Relaxed structures: BaZnO2

Biaxial strain was applied to BaZnO2 in the (010) plane. Positive strain is tensile. The atoms and the rest of the lattice relaxed, so that the only stress is the imposed one.

BaZnO2 (Cmcm), relaxed in AM05 (VASP):
{"group": "Cmcm", "cell": {"a": 3.459, "b": 11.912, "c": 5.939}, "sites": [["Ba", "4c", 0, 0.1261, 0.75], ["O", "4b", 0, 0.5, 0], ["O", "4c", 0, 0.1939, 0.25], ["Zn", "4c", 0, 0.3911, 0.75]]}

BaZnO2 (Cmcm), relaxed in mBEEF (VASP):
{"group": "Cmcm", "cell": {"a": 3.491, "b": 12.045, "c": 6.02}, "sites": [["Ba", "4c", 0, 0.1257, 0.75], ["O", "4b", 0, 0.5, 0], ["O", "4c", 0, 0.1926, 0.25], ["Zn", "4c", 0, 0.3915, 0.75]]}

BaZnO2 (Cmcm), relaxed in PBEsol+D3(BJ) (SIESTA):
{"group": "Cmcm", "cell": {"a": 3.442, "b": 11.895, "c": 5.848}, "sites": [["Ba", "4c", 0, 0.1256, 0.75], ["O", "4b", 0, 0.5, 0], ["O", "4c", 0, 0.1953, 0.25], ["Zn", "4c", 0, 0.3901, 0.75]]}

BaZnO2 (Cmcm), -1% biaxial strain in the (010) plane, relaxed in r2SCAN (our DFT code):
{"group": "Cmcm", "cell": {"a": 3.443, "b": 12.075, "c": 5.887}, "sites": [["Ba", "4c", 0, 0.1278, 0.75], ["O", "4b", 0, 0.5, 0], ["O", "4c", 0, 0.1914, 0.25], ["Zn", "4c", 0, 0.3928, 0.75]]}

BaZnO2 (Cmcm), -1% biaxial strain in the (010) plane, relaxed in PBEsol (our DFT code):
{"group": "Cmcm", "cell": {"a": 3.415, "b": 11.974, "c": 5.848}, "sites": [["Ba", "4c", 0, 0.127, 0.75], ["O", "4b", 0, 0.5, 0], ["O", "4c", 0, 0.1941, 0.25], ["Zn", "4c", 0, 0.3912, 0.75]]}

BaZnO2 (Cmcm), -1% biaxial strain in the (010) plane, relaxed in HSE06 (our DFT code):
{"group": "Cmcm", "cell": {"a": 3.439, "b": 12.06, "c": 5.904}, "sites": [["Ba", "4c", 0, 0.1271, 0.75], ["O", "4b", 0, 0.5, 0], ["O", "4c", 0, 0.1927, 0.25], ["Zn", "4c", 0, 0.3923, 0.75]]}

BaZnO2 (Cmcm), -1% biaxial strain in the (010) plane, relaxed in PBEsol+D3(BJ) (SIESTA):
{"group": "Cmcm", "cell": {"a": 3.409, "b": 11.982, "c": 5.788}, "sites": [["Ba", "4c", 0, 0.1262, 0.75], ["O", "4b", 0, 0.5, 0], ["O", "4c", 0, 0.1956, 0.25], ["Zn", "4c", 0, 0.3902, 0.75]]}

BaZnO2 (Cmcm), +1% biaxial strain in the (010) plane, relaxed in HSE06 (our DFT code):
{"group": "Cmcm", "cell": {"a": 3.509, "b": 11.893, "c": 6.024}, "sites": [["Ba", "4c", 0, 0.1259, 0.75], ["O", "4b", 0, 0.5, 0], ["O", "4c", 0, 0.192, 0.25], ["Zn", "4c", 0, 0.3922, 0.75]]}

BaZnO2 (Cmcm), +1% biaxial strain in the (010) plane, relaxed in PBEsol+D3(BJ) (SIESTA):
{"group": "Cmcm", "cell": {"a": 3.478, "b": 11.805, "c": 5.905}, "sites": [["Ba", "4c", 0, 0.125, 0.75], ["O", "4b", 0, 0.5, 0], ["O", "4c", 0, 0.1949, 0.25], ["Zn", "4c", 0, 0.3901, 0.75]]}

BaZnO2 (Cmcm), +2% biaxial strain in the (010) plane, relaxed in AM05 (VASP):
{"group": "Cmcm", "cell": {"a": 3.529, "b": 11.743, "c": 6.056}, "sites": [["Ba", "4c", 0, 0.125, 0.75], ["O", "4b", 0, 0.5, 0], ["O", "4c", 0, 0.193, 0.25], ["Zn", "4c", 0, 0.3912, 0.75]]}

BaZnO2 (Cmcm), +2% biaxial strain in the (010) plane, relaxed in mBEEF (VASP):
{"group": "Cmcm", "cell": {"a": 3.561, "b": 11.88, "c": 6.141}, "sites": [["Ba", "4c", 0, 0.1249, 0.75], ["O", "4b", 0, 0.5, 0], ["O", "4c", 0, 0.1916, 0.25], ["Zn", "4c", 0, 0.392, 0.75]]}

BaZnO2 (Cmcm), +2% biaxial strain in the (010) plane, relaxed in r2SCAN+D3(BJ)-ATM (our DFT code):
{"group": "Cmcm", "cell": {"a": 3.538, "b": 11.782, "c": 6.04}, "sites": [["Ba", "4c", 0, 0.1261, 0.75], ["O", "4b", 0, 0.5, 0], ["O", "4c", 0, 0.1905, 0.25], ["Zn", "4c", 0, 0.3924, 0.75]]}

BaZnO2 (Cmcm), +2% biaxial strain in the (010) plane, relaxed in HSE06 (our DFT code):
{"group": "Cmcm", "cell": {"a": 3.544, "b": 11.812, "c": 6.083}, "sites": [["Ba", "4c", 0, 0.1254, 0.75], ["O", "4b", 0, 0.5, 0], ["O", "4c", 0, 0.1915, 0.25], ["Zn", "4c", 0, 0.3923, 0.75]]}

BaZnO2 (Cmcm), +2% biaxial strain in the (010) plane, relaxed in PBEsol+D3(BJ) (SIESTA):
{"group": "Cmcm", "cell": {"a": 3.512, "b": 11.721, "c": 5.964}, "sites": [["Ba", "4c", 0, 0.1244, 0.75], ["O", "4b", 0, 0.5, 0], ["O", "4c", 0, 0.1945, 0.25], ["Zn", "4c", 0, 0.3902, 0.75]]}

BaZnO2 (Cmcm), +2% biaxial strain in the (010) plane, other dimensions held, relaxed in r2SCAN (our DFT code):
{"group": "Cmcm", "cell": {"a": 3.547, "b": 11.985, "c": 6.065}, "sites": [["Ba", "4c", 0, 0.1265, 0.75], ["O", "4b", 0, 0.5, 0], ["O", "4c", 0, 0.1894, 0.25], ["Zn", "4c", 0, 0.3935, 0.75]]}

BaZnO2 (Cmcm), +2% biaxial strain in the (010) plane, other dimensions held, relaxed in PBEsol (our DFT code):
{"group": "Cmcm", "cell": {"a": 3.519, "b": 11.885, "c": 6.025}, "sites": [["Ba", "4c", 0, 0.1258, 0.75], ["O", "4b", 0, 0.5, 0], ["O", "4c", 0, 0.1922, 0.25], ["Zn", "4c", 0, 0.3919, 0.75]]}

BaZnO2 (Cmcm), +2% biaxial strain in the (010) plane, other dimensions held, relaxed in HSE06 (our DFT code):
{"group": "Cmcm", "cell": {"a": 3.544, "b": 11.98, "c": 6.083}, "sites": [["Ba", "4c", 0, 0.1258, 0.75], ["O", "4b", 0, 0.5, 0], ["O", "4c", 0, 0.1907, 0.25], ["Zn", "4c", 0, 0.393, 0.75]]}

BaZnO2 (Cmcm), +2% biaxial strain in the (010) plane, other dimensions held, relaxed in PBEsol+D3(BJ) (SIESTA):
{"group": "Cmcm", "cell": {"a": 3.512, "b": 11.896, "c": 5.964}, "sites": [["Ba", "4c", 0, 0.125, 0.75], ["O", "4b", 0, 0.5, 0], ["O", "4c", 0, 0.1938, 0.25], ["Zn", "4c", 0, 0.3909, 0.75]]}
